Magnetic moments of CsCoSiO4 (Pna21)

The starting structure is that of CsFeSiO4 (Pna21), with Fe replaced by Co.

VASP relaxed the atoms and the lattice in PBE+U, with PBE PAW potentials (O, Si, Co, Cs_sv), a 520 eV cutoff, Gaussian smearing of 0.05 eV, U = 3.32 eV on Co d and 3×3×4 k-points along the computed cell's own vectors. r2SCAN was run once at that geometry, with no U, from the same starting spins. The spins are collinear and spin–orbit coupling is left out, so no moment has an orbital part. An atom's moment is the part within a sphere round it, so the atoms' moments needn't add up to the cell's. In a test, such moments on V to Ni lay typically 0.2 to 0.4 μB from measured ordered moments. In a test, a search of spin orders like the one below ended with antiparallel spins for three in four known antiferromagnets, and with parallel ones for seven in eight ferromagnets.

Computing times, on virtual CPUs of a shared server
Method | k-points | Work | Runs | Total CPU time
PBE+U (VASP) | 3×3×4 | 1 cell of 28 atoms, relaxed | 20 | 24 h
r2SCAN (VASP) | 3×3×4 | 1 cell of 28 atoms, fixed geometry | 1 | 1.8 h
A total includes any relaxation, mostly from another method's geometry, and further runs for band edges, spin states, other properties or references, whose cells and meshes can differ.

The PBE+U formation energy is against the pure elements, each relaxed by the same method but with no U on Co. It includes the fitted corrections of Wang et al. (2021) that the Materials Project uses: −0.687 eV for each O and −1.638 eV for each Co. In a test on known compounds, such values lay typically 0.05 eV per atom from measured enthalpies, and over 0.18 in one case of ten. It doesn't show whether the crystal is stable against other compounds.

Net spin moment of the 28-atom cell: PBE+U gives 0.00 μB, r2SCAN gives 0.00 μB
Formation energy: PBE+U gives −2.336 eV/atom
Volume: PBE+U gives 17.66 Å³ per atom

In PBE+U the state given has antiparallel spins that cancel, and a gap at the computed k-points. Its spins started with sizes of 0.6 μB on Co. The crystal was first relaxed from a start with parallel spins, and two other patterns of signs were then tried at that geometry. The lower lay 15 meV per atom of Co below the first state, so it was relaxed in its turn and is the one given. The first had parallel spins, with a net moment of 16.00 μB for this cell. An order that wasn't tried may lie lower. The relaxation kept the symmetry of the atoms and their starting spins. Any distortions of under 0.02 Å were then averaged out.

The crystal is orthorhombic (Pna21). Its 28-atom cell in JSON:
{"lattice_angstrom": [[9.4173, 0.0, 0.0], [0.0, 9.5713, 0.0], [0.0, 0.0, 5.4846]], "species": ["O", "O", "O", "O", "O", "O", "O", "O", "O", "O", "O", "O", "O", "O", "O", "O", "Si", "Si", "Si", "Si", "Co", "Co", "Co", "Co", "Cs", "Cs", "Cs", "Cs"], "fractional": [[0.519, 0.3891, 0.9968], [0.481, 0.6109, 0.4968], [0.981, 0.8891, 0.4968], [0.019, 0.1109, 0.9968], [0.7335, 0.5369, 0.7843], [0.2665, 0.4631, 0.2843], [0.7665, 0.0369, 0.2843], [0.2335, 0.9631, 0.7843], [0.7521, 0.4645, 0.251], [0.2479, 0.5355, 0.751], [0.7479, 0.9645, 0.751], [0.2521, 0.0355, 0.251], [0.7652, 0.2685, 0.8912], [0.2348, 0.7315, 0.3912], [0.7348, 0.7685, 0.3912], [0.2652, 0.2315, 0.8912], [0.6904, 0.4146, 0.9823], [0.3096, 0.5854, 0.4823], [0.8096, 0.9146, 0.4823], [0.1904, 0.0854, 0.9823], [0.8254, 0.0909, 0.9758], [0.1746, 0.9091, 0.4758], [0.6746, 0.5909, 0.4758], [0.3254, 0.4091, 0.9758], [0.0052, 0.3028, 0.4906], [0.9948, 0.6972, 0.9906], [0.4948, 0.8028, 0.9906], [0.5052, 0.1972, 0.4906]]}

Spin moments in μB, in the same order of atoms:
PBE+U: −0.16 −0.16 0.16 0.16 −0.17 −0.17 0.17 0.17 −0.16 −0.16 0.16 0.16 0.13 0.13 −0.13 −0.13 −0.01 −0.01 0.01 0.01 3.05 3.05 −3.05 −3.05 0.00 0.00 0.00 0.00
r2SCAN: −0.18 −0.18 0.18 0.18 −0.19 −0.19 0.19 0.19 −0.18 −0.18 0.18 0.18 0.15 0.15 −0.15 −0.15 −0.01 −0.01 0.01 0.01 3.01 3.01 −3.01 −3.01 0.00 0.00 0.00 0.00